Relaxed structures: Sc3In2Ga3

In Sc3In2Ga3, every Sc atom was replaced by Ti, Y, Zr or Hf. Each began in the structure of Sc3In2Ga3, and the atoms and the lattice relaxed within its symmetry.

Ti3In2Ga3 (P-6m2), held on the lattice of Sc3In2Ga3, relaxed in LDA (GPAW):
{"group": "P-6m2", "cell": {"a": 6.309, "c": 4.58}, "sites": [["Ga", "3k", 0.2886, 0.1443, 0.5], ["In", "1d", "1/3", "2/3", 0.5], ["In", "1e", "2/3", "1/3", 0], ["Ti", "3j", 0.1527, 0.3055, 0]]}
